Relaxed structures: YAl3

In YAl3, a fraction x of the Y atoms was replaced by Ti. Every composition used one cell of 12 atoms with 3 of these sites, and the atoms and the lattice relaxed.

YAl3 (R-3m), relaxed in r2SCAN (VASP):
{"group": "R-3m", "cell": {"a": 6.001, "c": 7.339}, "sites": [["Al", "9e", 0, 0.5, 0], ["Y", "3a", 0, 0, 0]]}

YAl3 (R-3m), relaxed in PBEsol (VASP):
{"group": "R-3m", "cell": {"a": 5.971, "c": 7.301}, "sites": [["Al", "9e", 0, 0.5, 0], ["Y", "3a", 0, 0, 0]]}

YAl3 (R-3m), relaxed in LDA (ABINIT):
{"group": "R-3m", "cell": {"a": 5.916, "c": 7.233}, "sites": [["Al", "9e", 0, 0.5, 0], ["Y", "3a", 0, 0, 0]]}

YAl3 (R-3m), relaxed in MS-B86bl (VASP):
{"group": "R-3m", "cell": {"a": 6.028, "c": 7.371}, "sites": [["Al", "9e", 0, 0.5, 0], ["Y", "3a", 0, 0, 0]]}

Y2TiAl9 (P-3m1), relaxed in PBEsol (VASP):
{"group": "P-3m1", "cell": {"a": 5.851, "c": 7.133}, "sites": [["Al", "3e", 0, 0.5, 0], ["Al", "6i", 0.1642, 0.3284, 0.6799], ["Ti", "1a", 0, 0, 0], ["Y", "2d", "1/3", "2/3", 0.3413]]}

Y2TiAl9 (P-3m1), relaxed in LDA (ABINIT):
{"group": "P-3m1", "cell": {"a": 5.793, "c": 7.065}, "sites": [["Al", "3e", 0, 0.5, 0], ["Al", "6i", 0.1642, 0.3285, 0.68], ["Ti", "1a", 0, 0, 0], ["Y", "2d", "1/3", "2/3", 0.3411]]}

Y2TiAl9 (P-3m1), relaxed in MS-B86bl (VASP):
{"group": "P-3m1", "cell": {"a": 5.905, "c": 7.201}, "sites": [["Al", "3e", 0, 0.5, 0], ["Al", "6i", 0.1645, 0.329, 0.6815], ["Ti", "1a", 0, 0, 0], ["Y", "2d", "1/3", "2/3", 0.3418]]}

YTi2Al9 (P-3m1), relaxed in PBEsol (VASP):
{"group": "P-3m1", "cell": {"a": 5.731, "c": 6.953}, "sites": [["Al", "3f", 0, 0.5, 0.5], ["Al", "6i", 0.1707, 0.3413, 0.1569], ["Ti", "2d", "1/3", "2/3", 0.8242], ["Y", "1b", 0, 0, 0.5]]}

YTi2Al9 (P-3m1), relaxed in LDA (ABINIT):
{"group": "P-3m1", "cell": {"a": 5.673, "c": 6.882}, "sites": [["Al", "3f", 0, 0.5, 0.5], ["Al", "6i", 0.1707, 0.3414, 0.1568], ["Ti", "2d", "1/3", "2/3", 0.8241], ["Y", "1b", 0, 0, 0.5]]}

TiAl3 (started in Pm-3m), relaxed in MS-B86bl (VASP):
{"group": "R-3m", "cell": {"a": 5.634, "c": 6.897}, "sites": [["Al", "9e", 0, 0.5, 0], ["Ti", "3a", 0, 0, 0]]}
